Relaxed structures: ThTi2O6

A uniaxial stress strained ThTi2O6 along [010]. Positive strain is tensile. The atoms and the rest of the lattice relaxed, so that the only stress is the imposed one.

ThTi2O6 (C2/c), -1% uniaxial strain along [010], relaxed in r2SCAN:
{"group": "C2/c", "cell": {"a": 10.844, "b": 8.508, "c": 5.219, "beta": 114.95}, "sites": [["O", "8f", 0.1363, 0.0413, 0.1547], ["O", "8f", 0.1403, 0.4098, 0.0327], ["O", "8f", 0.1407, 0.2585, 0.532], ["Th", "4e", 0, 0.1902, 0.75], ["Ti", "8f", 0.2314, 0.4186, 0.4385]]}

ThTi2O6 (C2/c), -1% uniaxial strain along [010], relaxed in PBEsol:
{"group": "C2/c", "cell": {"a": 10.773, "b": 8.434, "c": 5.207, "beta": 114.88}, "sites": [["O", "8f", 0.1348, 0.0404, 0.1584], ["O", "8f", 0.1402, 0.2592, 0.5322], ["O", "8f", 0.1404, 0.4078, 0.0294], ["Th", "4e", 0, 0.1873, 0.75], ["Ti", "8f", 0.2311, 0.4185, 0.4338]]}

ThTi2O6 (C2/c), -0.5% uniaxial strain along [010], relaxed in r2SCAN:
{"group": "C2/c", "cell": {"a": 10.834, "b": 8.551, "c": 5.209, "beta": 115.02}, "sites": [["O", "8f", 0.1366, 0.0413, 0.1534], ["O", "8f", 0.1399, 0.4104, 0.0327], ["O", "8f", 0.1407, 0.2581, 0.5319], ["Th", "4e", 0, 0.1903, 0.75], ["Ti", "8f", 0.2311, 0.4184, 0.4397]]}

ThTi2O6 (C2/c), -0.5% uniaxial strain along [010], relaxed in PBEsol:
{"group": "C2/c", "cell": {"a": 10.761, "b": 8.477, "c": 5.198, "beta": 114.95}, "sites": [["O", "8f", 0.1351, 0.0403, 0.1575], ["O", "8f", 0.14, 0.4084, 0.0293], ["O", "8f", 0.1401, 0.2587, 0.532], ["Th", "4e", 0, 0.1873, 0.75], ["Ti", "8f", 0.2307, 0.4183, 0.4348]]}

ThTi2O6 (C2/c), +0.5% uniaxial strain along [010], relaxed in r2SCAN:
{"group": "C2/c", "cell": {"a": 10.813, "b": 8.637, "c": 5.189, "beta": 115.16}, "sites": [["O", "8f", 0.1371, 0.0413, 0.1512], ["O", "8f", 0.1392, 0.4116, 0.0328], ["O", "8f", 0.1405, 0.2573, 0.5316], ["Th", "4e", 0, 0.1905, 0.75], ["Ti", "8f", 0.2305, 0.4181, 0.4421]]}

ThTi2O6 (C2/c), +0.5% uniaxial strain along [010], relaxed in PBEsol:
{"group": "C2/c", "cell": {"a": 10.737, "b": 8.562, "c": 5.178, "beta": 115.09}, "sites": [["O", "8f", 0.1356, 0.0401, 0.1555], ["O", "8f", 0.1392, 0.4095, 0.0291], ["O", "8f", 0.14, 0.2579, 0.5317], ["Th", "4e", 0, 0.1873, 0.75], ["Ti", "8f", 0.23, 0.4179, 0.437]]}

ThTi2O6 (C2/c), +1% uniaxial strain along [010], relaxed in r2SCAN:
{"group": "C2/c", "cell": {"a": 10.804, "b": 8.68, "c": 5.18, "beta": 115.23}, "sites": [["O", "8f", 0.1374, 0.0414, 0.1499], ["O", "8f", 0.1389, 0.4122, 0.0328], ["O", "8f", 0.1405, 0.257, 0.5316], ["Th", "4e", 0, 0.1907, 0.75], ["Ti", "8f", 0.2302, 0.4179, 0.4432]]}

ThTi2O6 (C2/c), +1% uniaxial strain along [010], relaxed in PBEsol:
{"group": "C2/c", "cell": {"a": 10.726, "b": 8.604, "c": 5.168, "beta": 115.15}, "sites": [["O", "8f", 0.1359, 0.0401, 0.1544], ["O", "8f", 0.1389, 0.4101, 0.029], ["O", "8f", 0.1399, 0.2575, 0.5316], ["Th", "4e", 0, 0.1874, 0.75], ["Ti", "8f", 0.2297, 0.4178, 0.438]]}

ThTi2O6 (C2/c), +1% uniaxial strain along [010], other dimensions held, relaxed in r2SCAN:
{"group": "C2/c", "cell": {"a": 10.824, "b": 8.68, "c": 5.199, "beta": 115.1}, "sites": [["O", "8f", 0.1373, 0.0417, 0.1493], ["O", "8f", 0.1394, 0.4122, 0.0347], ["O", "8f", 0.1408, 0.2571, 0.5326], ["Th", "4e", 0, 0.1907, 0.75], ["Ti", "8f", 0.2305, 0.4181, 0.4437]]}

ThTi2O6 (C2/c), +1% uniaxial strain along [010], other dimensions held, relaxed in PBEsol:
{"group": "C2/c", "cell": {"a": 10.749, "b": 8.604, "c": 5.188, "beta": 115.02}, "sites": [["O", "8f", 0.1358, 0.0404, 0.1539], ["O", "8f", 0.1395, 0.4101, 0.0309], ["O", "8f", 0.1403, 0.2577, 0.5326], ["Th", "4e", 0, 0.1874, 0.75], ["Ti", "8f", 0.2301, 0.4179, 0.4384]]}
